Relaxed structures: Nb6WRh

Films of Nb6WRh with (100) faces were cut to different thicknesses. Each has the bulk's composition, and bare surfaces. Indices refer to the conventional cell of the ordered crystal (I4/mmm). On the tetragonal axes of the simpler crystal in which Rh and W aren't told apart, (100) is of the type {110}. The in-plane lattice was held at the bulk's, and all atoms relaxed.

Nb6WRh (I4/mmm), relaxed in PBEsol:
{"group": "I4/mmm", "cell": {"a": 4.551, "c": 12.941}, "sites": [["Nb", "4e", 0, 0, 0.2476], ["Nb", "8g", 0, 0.5, 0.1231], ["Rh", "2b", 0, 0, 0.5], ["W", "2a", 0, 0, 0]]}

The (100) surface of Nb6WRh (I4/mmm), 4.6 Å film, relaxed in r2SCAN:
16
Lattice="13.0706 0 0 0 4.5826 0 0 0 15.2757" pbc="T T F"
Nb 4.926 0 6.499
Nb 8.144 0 6.499
Nb 1.573 0 6.558
Nb 11.498 0 6.558
Nb 3.338 2.291 6.59
Nb 9.733 2.291 6.59
Rh 0 2.291 6.734
W 6.535 2.291 6.653
Rh 6.535 0 8.542
W 0 0 8.623
Nb 3.197 0 8.685
Nb 9.873 0 8.685
Nb 4.962 2.291 8.718
Nb 8.108 2.291 8.718
Nb 1.609 2.291 8.777
Nb 11.462 2.291 8.777

The (100) surface of Nb6WRh (I4/mmm), 4.6 Å film, relaxed in PBEsol:
16
Lattice="12.9418 0 0 0 4.5508 0 0 0 15.2757" pbc="T T F"
Nb 4.865 0 6.535
Nb 8.077 0 6.535
Nb 1.57 0 6.572
Nb 11.372 0 6.572
Nb 3.273 2.275 6.573
Nb 9.669 2.275 6.573
Rh 0 2.275 6.708
W 6.471 2.275 6.664
W 0 0 8.612
Rh 6.471 0 8.568
Nb 3.198 0 8.703
Nb 9.744 0 8.703
Nb 1.606 2.275 8.741
Nb 4.901 2.275 8.703
Nb 8.041 2.275 8.703
Nb 11.336 2.275 8.741

The (100) surface of Nb6WRh (I4/mmm), 6.8 Å film, relaxed in r2SCAN:
24
Lattice="13.0706 0 0 0 4.5826 0 0 0 17.5513" pbc="T T F"
Nb 3.345 2.291 6.437
Nb 9.726 2.291 6.437
Nb 1.593 0 6.547
Nb 4.953 0 6.513
Nb 8.118 0 6.513
Nb 11.477 0 6.547
W 6.535 2.291 6.607
Rh 0 2.291 6.716
W 0 0 8.776
Nb 3.235 0 8.776
Rh 6.535 0 8.776
Nb 9.835 0 8.776
Nb 1.637 2.291 8.776
Nb 4.928 2.291 8.776
Nb 8.143 2.291 8.776
Nb 11.434 2.291 8.776
Rh 0 2.291 10.836
W 6.535 2.291 10.945
Nb 1.593 0 11.005
Nb 4.953 0 11.038
Nb 8.118 0 11.038
Nb 11.477 0 11.005
Nb 3.345 2.291 11.114
Nb 9.726 2.291 11.114

The (100) surface of Nb6WRh (I4/mmm), 6.8 Å film, relaxed in PBEsol:
24
Lattice="12.9418 0 0 0 4.5508 0 0 0 17.5513" pbc="T T F"
Nb 4.898 0 6.531
Nb 8.044 0 6.531
Nb 3.306 2.275 6.459
Nb 9.636 2.275 6.459
Nb 1.583 0 6.562
Nb 11.358 0 6.562
W 6.471 2.275 6.62
Rh 0 2.275 6.721
W 0 0 8.776
Nb 3.208 0 8.776
Rh 6.471 0 8.776
Nb 9.734 0 8.776
Nb 1.624 2.275 8.776
Nb 4.874 2.275 8.776
Nb 8.068 2.275 8.776
Nb 11.318 2.275 8.776
Rh 0 2.275 10.83
W 6.471 2.275 10.932
Nb 1.583 0 10.989
Nb 4.898 0 11.021
Nb 8.044 0 11.021
Nb 11.358 0 10.989
Nb 3.306 2.275 11.092
Nb 9.636 2.275 11.092

The (100) surface of Nb6WRh (I4/mmm), 9.1 Å film, relaxed in r2SCAN:
32
Lattice="13.0706 0 0 0 4.5826 0 0 0 19.827" pbc="T T F"
Nb 1.584 0 6.542
Nb 4.951 0 6.511
Nb 8.119 0 6.511
Nb 11.486 0 6.542
Nb 3.336 2.291 6.472
Nb 9.734 2.291 6.472
W 6.535 2.291 6.637
Rh 0 2.291 6.676
Nb 3.246 0 8.743
Nb 9.824 0 8.743
Nb 1.622 2.291 8.734
Nb 11.448 2.291 8.734
W 0 0 8.751
Rh 6.535 0 8.78
Nb 4.929 2.291 8.779
Nb 8.142 2.291 8.779
Nb 1.607 0 11.048
Nb 11.464 0 11.048
Rh 0 2.291 11.047
Nb 4.913 0 11.093
Nb 8.158 0 11.093
Nb 3.289 2.291 11.084
W 6.535 2.291 11.076
Nb 9.782 2.291 11.084
W 0 0 13.19
Rh 6.535 0 13.151
Nb 1.584 2.291 13.316
Nb 4.951 2.291 13.285
Nb 8.12 2.291 13.285
Nb 11.487 2.291 13.316
Nb 3.199 0 13.355
Nb 9.872 0 13.355

The (100) surface of Nb6WRh (I4/mmm), 9.1 Å film, relaxed in PBEsol:
32
Lattice="12.9418 0 0 0 4.5508 0 0 0 19.827" pbc="T T F"
Nb 4.897 0 6.543
Nb 8.045 0 6.543
Nb 3.287 2.275 6.495
Nb 9.655 2.275 6.495
Nb 1.57 0 6.566
Nb 11.372 0 6.566
Rh 0 2.275 6.694
W 6.471 2.275 6.651
Nb 1.611 2.275 8.746
Nb 11.33 2.275 8.746
W 0 0 8.765
Nb 3.217 0 8.754
Rh 6.471 0 8.788
Nb 9.725 0 8.754
Nb 4.873 2.275 8.785
Nb 8.069 2.275 8.785
Nb 1.598 0 11.042
Nb 11.344 0 11.042
Rh 0 2.275 11.039
Nb 4.86 0 11.081
Nb 8.082 0 11.081
Nb 3.254 2.275 11.073
W 6.471 2.275 11.062
Nb 9.688 2.275 11.073
Rh 6.471 0 13.133
W 0 0 13.176
Nb 3.184 0 13.332
Nb 9.758 0 13.332
Nb 1.574 2.275 13.284
Nb 4.901 2.275 13.261
Nb 8.041 2.275 13.261
Nb 11.368 2.275 13.284

The (100) surface of Nb6WRh (I4/mmm), 11.4 Å film, relaxed in r2SCAN:
40
Lattice="13.0706 0 0 0 4.5826 0 0 0 22.1027" pbc="T T F"
Nb 1.592 0 6.546
Nb 4.949 0 6.473
Nb 8.122 0 6.473
Nb 11.479 0 6.546
Nb 3.356 2.291 6.453
Nb 9.715 2.291 6.453
W 6.535 2.291 6.613
Rh 0 2.291 6.685
Nb 3.241 0 8.724
Nb 9.829 0 8.724
Nb 1.618 2.291 8.743
Nb 11.453 2.291 8.743
W 0 0 8.768
Rh 6.535 0 8.751
Nb 4.932 2.291 8.771
Nb 8.139 2.291 8.771
Nb 1.61 0 11.051
Nb 4.931 0 11.051
Nb 8.14 0 11.051
Nb 11.461 0 11.051
Rh 0 2.291 11.051
Nb 3.309 2.291 11.051
W 6.535 2.291 11.051
Nb 9.762 2.291 11.051
W 0 0 13.335
Nb 4.932 2.291 13.332
Nb 8.139 2.291 13.332
Nb 3.241 0 13.378
Rh 6.535 0 13.352
Nb 9.829 0 13.378
Nb 1.618 2.291 13.36
Nb 11.453 2.291 13.36
Rh 0 2.291 15.418
W 6.535 2.291 15.49
Nb 1.592 0 15.557
Nb 4.949 0 15.629
Nb 8.122 0 15.629
Nb 11.479 0 15.557
Nb 3.356 2.291 15.65
Nb 9.715 2.291 15.65

The (100) surface of Nb6WRh (I4/mmm), 11.4 Å film, relaxed in PBEsol:
40
Lattice="12.9418 0 0 0 4.5508 0 0 0 22.1027" pbc="T T F"
Nb 4.895 0 6.516
Nb 8.047 0 6.516
Nb 3.305 2.275 6.487
Nb 9.637 2.275 6.487
Nb 1.577 0 6.575
Nb 11.365 0 6.575
W 6.471 2.275 6.637
Rh 0 2.275 6.705
Nb 3.213 0 8.744
Nb 9.729 0 8.744
W 0 0 8.783
Rh 6.471 0 8.771
Nb 1.607 2.275 8.761
Nb 4.877 2.275 8.785
Nb 8.064 2.275 8.785
Nb 11.335 2.275 8.761
Nb 1.599 0 11.051
Nb 4.877 0 11.051
Nb 8.064 0 11.051
Nb 11.343 0 11.051
Rh 0 2.275 11.051
Nb 3.274 2.275 11.051
W 6.471 2.275 11.051
Nb 9.667 2.275 11.051
W 0 0 13.32
Rh 6.471 0 13.332
Nb 1.607 2.275 13.342
Nb 4.877 2.275 13.318
Nb 8.064 2.275 13.318
Nb 11.335 2.275 13.342
Nb 3.213 0 13.359
Nb 9.729 0 13.359
Rh 0 2.275 15.398
Nb 1.577 0 15.528
Nb 11.365 0 15.528
W 6.471 2.275 15.465
Nb 4.895 0 15.587
Nb 8.047 0 15.587
Nb 3.305 2.275 15.616
Nb 9.637 2.275 15.616
